Computed properties of HfWO4 (P21)

The starting structure is that of HfO2 (P2_1/c), with 1/2 of the Hf replaced by W in one ordered arrangement.

We optimised the atoms and lattice with plane-wave PBEsol in VASP, keeping the symmetry. For comparison we relaxed it with the machine-learned potential SevenNet-0.

Computing times, on virtual CPUs of a shared server
Method | k-points | One run
PBEsol (VASP) | 5×5×5 | 2.7 min on 1 CPU
LAK (VASP) | 5×5×5 | 5 min on 2 CPUs
SevenNet-0 | n/a | under 1 s on 1 CPU
One run is the wall time to compute the 12-atom cell from scratch, at fixed geometry with those k-points, plus any analysis of its bands, orbitals and charges, which differs between methods.

Monoclinic, P21 (No. 4), with a = 5.028 Å, b = 4.998 Å, c = 5.260 Å, β = 102.4°
O 2a (0.566, 0.248, 0.261), 2a (0.435, 0.749, 0.232), 2a (0.050, 0.324, 0.093), 2a (0.067, 0.177, 0.612)
Hf 2a (0.278, 0.451, 0.450)
W 2a (0.286, 0.051, 0.958)

Hf has 7 O at 2.03 to 2.20 Å; W has 7 O at 2.00 to 2.14 Å.

Property | Method and value
Formation energy (eV/atom) | PBEsol gives −2.646
Volume per atom (Å³) | PBEsol gives 10.76, SevenNet-0 gives 11.85
Bulk modulus (GPa) | PBEsol gives 258, SevenNet-0 gives 161
Highest TO phonon at Γ (cm⁻¹) | PBEsol gives 757, SevenNet-0 gives 600

It has no band gap in PBEsol.

At 0 K, PBEsol finds no imaginary vibration at the zone centre.